Relaxed structures: ScPdSb

In ScPdSb, one Sc atom in 8 was replaced by Ti or Sr. All runs used one cell of 24 atoms, in which the atoms and the lattice relaxed.

ScPdSb (F-43m), relaxed in r2SCAN+D3(BJ)-ATM:
{"group": "F-43m", "cell": {"a": 6.317}, "sites": [["Pd", "4c", 0.25, 0.25, 0.25], ["Sb", "4a", 0, 0, 0], ["Sc", "4b", 0, 0, 0.5]]}

Ti substituting for Sc in ScPdSb (F-43m), 1 in 8, spin-polarized, relaxed in r2SCAN:
{"group": "F-43m", "cell": {"a": 12.646}, "sites": [["Pd", "16e", 0.1251, 0.1251, 0.3749], ["Pd", "16e", 0.1274, 0.1274, 0.8726], ["Sb", "4a", 0, 0, 0], ["Sb", "4b", 0, 0, 0.5], ["Sb", "24g", 0.0005, 0.25, 0.75], ["Sc", "4c", 0.25, 0.25, 0.25], ["Sc", "24f", 0, 0, 0.2505], ["Ti", "4d", 0.25, 0.25, 0.75]]}

Ti substituting for Sc in ScPdSb (F-43m), 1 in 8, spin-polarized, relaxed in PBEsol:
{"group": "F-43m", "cell": {"a": 12.545}, "sites": [["Pd", "16e", 0.1251, 0.1251, 0.3749], ["Pd", "16e", 0.1274, 0.1274, 0.8726], ["Sb", "4a", 0, 0, 0], ["Sb", "4b", 0, 0, 0.5], ["Sb", "24g", 0.0006, 0.25, 0.75], ["Sc", "4c", 0.25, 0.25, 0.25], ["Sc", "24f", 0, 0, 0.2504], ["Ti", "4d", 0.25, 0.25, 0.75]]}

Ti substituting for Sc in ScPdSb (F-43m), 1 in 8, spin-polarized, relaxed in r2SCAN+D3(BJ)-ATM:
{"group": "F-43m", "cell": {"a": 12.597}, "sites": [["Pd", "16e", 0.1251, 0.1251, 0.3749], ["Pd", "16e", 0.1274, 0.1274, 0.8726], ["Sb", "4a", 0, 0, 0], ["Sb", "4b", 0, 0, 0.5], ["Sb", "24g", 0.0005, 0.25, 0.75], ["Sc", "4c", 0.25, 0.25, 0.25], ["Sc", "24f", 0, 0, 0.2504], ["Ti", "4d", 0.25, 0.25, 0.75]]}

Sr substituting for Sc in ScPdSb (F-43m), 1 in 8, relaxed in r2SCAN:
{"group": "F-43m", "cell": {"a": 12.813}, "sites": [["Pd", "16e", 0.1191, 0.1191, 0.8809], ["Pd", "16e", 0.1245, 0.1245, 0.3755], ["Sb", "4a", 0, 0, 0], ["Sb", "4b", 0, 0, 0.5], ["Sb", "24g", 0.0046, 0.25, 0.25], ["Sc", "4c", 0.25, 0.25, 0.25], ["Sc", "24f", 0, 0, 0.2495], ["Sr", "4d", 0.25, 0.25, 0.75]]}

Sr substituting for Sc in ScPdSb (F-43m), 1 in 8, relaxed in PBEsol:
{"group": "F-43m", "cell": {"a": 12.705}, "sites": [["Pd", "16e", 0.1196, 0.1196, 0.8804], ["Pd", "16e", 0.1246, 0.1246, 0.3754], ["Sb", "4a", 0, 0, 0], ["Sb", "4b", 0, 0, 0.5], ["Sb", "24g", 0.0042, 0.25, 0.25], ["Sc", "4c", 0.25, 0.25, 0.25], ["Sc", "24f", 0, 0, 0.2496], ["Sr", "4d", 0.25, 0.25, 0.75]]}

Sr substituting for Sc in ScPdSb (F-43m), 1 in 8, relaxed in r2SCAN+D3(BJ)-ATM:
{"group": "F-43m", "cell": {"a": 12.762}, "sites": [["Pd", "16e", 0.1193, 0.1193, 0.8807], ["Pd", "16e", 0.1245, 0.1245, 0.3755], ["Sb", "4a", 0, 0, 0], ["Sb", "4b", 0, 0, 0.5], ["Sb", "24g", 0.0045, 0.25, 0.25], ["Sc", "4c", 0.25, 0.25, 0.25], ["Sc", "24f", 0, 0, 0.2496], ["Sr", "4d", 0.25, 0.25, 0.75]]}
